Relaxed structures: AgBiSCl2

In AgBiSCl2, one Bi atom in 6 was replaced by Ge, Zr or Sn. All runs used one cell of 30 atoms, in which the atoms and the lattice relaxed.

Ge substituting for Bi in AgBiSCl2 (Cmcm), 1 in 6, relaxed in r2SCAN+D3(BJ) (VASP):
{"group": "Amm2", "cell": {"a": 8.8, "b": 11.885, "c": 13.363}, "sites": [["Ag", "4c", 0.2435, 0, 0.3391], ["Ag", "8f", 0.2493, 0.1585, 0.8323], ["Bi", "2b", 0.5, 0, 0.0472], ["Bi", "4d", 0, 0.1738, 0.1232], ["Bi", "4e", 0.5, 0.1664, 0.5443], ["Cl", "4c", 0.1894, 0, 0.9928], ["Cl", "4c", 0.312, 0, 0.6723], ["Cl", "8f", 0.194, 0.175, 0.4821], ["Cl", "8f", 0.3094, 0.1702, 0.1825], ["Ge", "2a", 0, 0, 0.6299], ["S", "2a", 0, 0, 0.2527], ["S", "2b", 0.5, 0, 0.4113], ["S", "4d", 0, 0.1553, 0.752], ["S", "4e", 0.5, 0.1614, 0.9118]]}

Ge substituting for Bi in AgBiSCl2 (Cmcm), 1 in 6, relaxed in rev-vdW-DF2 (VASP):
{"group": "Amm2", "cell": {"a": 8.779, "b": 11.956, "c": 13.44}, "sites": [["Ag", "4c", 0.2442, 0, 0.3385], ["Ag", "8f", 0.2485, 0.1601, 0.8332], ["Bi", "2b", 0.5, 0, 0.0487], ["Bi", "4d", 0, 0.1737, 0.1212], ["Bi", "4e", 0.5, 0.1662, 0.5466], ["Cl", "4c", 0.1881, 0, 0.9926], ["Cl", "4c", 0.3108, 0, 0.6718], ["Cl", "8f", 0.1917, 0.1737, 0.4834], ["Cl", "8f", 0.3114, 0.1696, 0.1813], ["Ge", "2a", 0, 0, 0.6271], ["S", "2a", 0, 0, 0.2523], ["S", "2b", 0.5, 0, 0.412], ["S", "4d", 0, 0.1559, 0.7511], ["S", "4e", 0.5, 0.1624, 0.9124]]}

Zr substituting for Bi in AgBiSCl2 (Cmcm), 1 in 6, relaxed in r2SCAN+D3(BJ) (VASP):
{"group": "Amm2", "cell": {"a": 8.672, "b": 11.97, "c": 13.476}, "sites": [["Ag", "4c", 0.2567, 0, 0.3276], ["Ag", "8f", 0.2471, 0.1774, 0.8335], ["Bi", "2b", 0.5, 0, 0.0334], ["Bi", "4d", 0, 0.1666, 0.1218], ["Bi", "4e", 0.5, 0.1611, 0.5532], ["Cl", "4c", 0.1931, 0, 0.9765], ["Cl", "4c", 0.3014, 0, 0.6879], ["Cl", "8f", 0.1747, 0.1419, 0.5037], ["Cl", "8f", 0.3128, 0.1633, 0.1704], ["S", "2a", 0, 0, 0.251], ["S", "2b", 0.5, 0, 0.4173], ["S", "4d", 0, 0.1615, 0.7444], ["S", "4e", 0.5, 0.1837, 0.9152], ["Zr", "2a", 0, 0, 0.6147]]}

Zr substituting for Bi in AgBiSCl2 (Cmcm), 1 in 6, relaxed in rev-vdW-DF2 (VASP):
{"group": "Amm2", "cell": {"a": 8.664, "b": 12.041, "c": 13.562}, "sites": [["Ag", "4c", 0.256, 0, 0.3274], ["Ag", "8f", 0.2478, 0.1762, 0.8331], ["Bi", "2b", 0.5, 0, 0.0357], ["Bi", "4d", 0, 0.1672, 0.1199], ["Bi", "4e", 0.5, 0.1609, 0.5543], ["Cl", "4c", 0.1905, 0, 0.9788], ["Cl", "4c", 0.3009, 0, 0.6869], ["Cl", "8f", 0.1734, 0.1409, 0.5044], ["Cl", "8f", 0.3137, 0.1641, 0.1699], ["S", "2a", 0, 0, 0.2499], ["S", "2b", 0.5, 0, 0.4166], ["S", "4d", 0, 0.1606, 0.7446], ["S", "4e", 0.5, 0.1828, 0.9156], ["Zr", "2a", 0, 0, 0.6135]]}

Sn substituting for Bi in AgBiSCl2 (Cmcm), 1 in 6, relaxed in r2SCAN+D3(BJ) (VASP):
{"group": "Amm2", "cell": {"a": 8.822, "b": 12.003, "c": 13.328}, "sites": [["Ag", "4c", 0.2475, 0, 0.3374], ["Ag", "8f", 0.2473, 0.164, 0.8342], ["Bi", "2b", 0.5, 0, 0.0436], ["Bi", "4d", 0, 0.1697, 0.1247], ["Bi", "4e", 0.5, 0.1663, 0.5467], ["Cl", "4c", 0.191, 0, 0.9881], ["Cl", "4c", 0.3153, 0, 0.6759], ["Cl", "8f", 0.1943, 0.1729, 0.4844], ["Cl", "8f", 0.3101, 0.1663, 0.1805], ["S", "2a", 0, 0, 0.2552], ["S", "2b", 0.5, 0, 0.4143], ["S", "4d", 0, 0.1649, 0.7527], ["S", "4e", 0.5, 0.1651, 0.9114], ["Sn", "2a", 0, 0, 0.6163]]}

Sn substituting for Bi in AgBiSCl2 (Cmcm), 1 in 6, relaxed in rev-vdW-DF2 (VASP):
{"group": "Amm2", "cell": {"a": 8.815, "b": 12.073, "c": 13.399}, "sites": [["Ag", "4c", 0.2479, 0, 0.3369], ["Ag", "8f", 0.247, 0.1649, 0.8347], ["Bi", "2b", 0.5, 0, 0.0452], ["Bi", "4d", 0, 0.1697, 0.1229], ["Bi", "4e", 0.5, 0.1661, 0.5488], ["Cl", "4c", 0.1897, 0, 0.9886], ["Cl", "4c", 0.3162, 0, 0.6755], ["Cl", "8f", 0.1926, 0.1724, 0.4851], ["Cl", "8f", 0.3116, 0.1663, 0.1796], ["S", "2a", 0, 0, 0.2548], ["S", "2b", 0.5, 0, 0.4145], ["S", "4d", 0, 0.1651, 0.7525], ["S", "4e", 0.5, 0.1655, 0.9119], ["Sn", "2a", 0, 0, 0.6136]]}
